Crystal record: FeCo3PtNi3 (P4mm)

The starting structure is that of Ni3Fe (Pm-3m), with half of the Fe replaced by Pt and half of the Ni replaced by Co in one ordered arrangement.

PBE: plane-wave DFT (VASP), gave the structure
PET-OMat-S: machine-learned potential, relaxed for itself
r2SCAN: meta-GGA DFT (Quantum ESPRESSO), at the PBE geometry

Computing times, on virtual CPUs of a shared server
Method | k-points | One run
PBE (VASP) | 10×10×5 | not given
r2SCAN (Quantum ESPRESSO) | 10×10×5 | 19 min on 16 CPUs
PET-OMat-S | n/a | under 1 s on 1 CPU
One run is the wall time to compute the 8-atom cell from scratch, at fixed geometry with those k-points, plus any analysis of its bands, orbitals and charges, which differs between methods.

Bulk FeCo3PtNi3 was computed with parallel spins. At its relaxed geometry under PBE, the lower of two antiparallel starts ends about 30 meV per magnetic atom higher, and no other order was tried. The k-mesh alone can make changes of about 3% in the density of states, so its trend here is hardly resolved.

The crystal is tetragonal (P4mm). Its primitive cell in JSON:
{"lattice_angstrom": [[0.0, 2.5517, -2.5517], [0.0, 2.5517, 2.5517], [7.1666, 0.0, 0.0]], "species": ["Fe", "Co", "Co", "Co", "Ni", "Ni", "Ni", "Pt"], "fractional": [[0.0, 0.0, 0.4989], [0.5, 0.5, 0.0043], [0.5, 0.0, 0.2567], [0.0, 0.5, 0.2567], [0.5, 0.5, 0.5001], [0.5, 0.0, 0.7411], [0.0, 0.5, 0.7411], [0.0, 0.0, 0.0012]]}

Method | Formation energy (eV/atom) | Spin moment per atom (μB) | Volume per atom (Å³) | Bulk modulus (GPa)
PBE | −0.048 | 1.27 | 11.67 | n/a
PET-OMat-S | −0.046 | n/a | 11.57 | 157
r2SCAN | n/a | 1.42 | n/a | n/a

It has no band gap in PBE, and the states at the Fermi level are mainly Co d and Ni d.

At 0 K, PET-OMat-S finds no imaginary vibration in a supercell of 32 atoms.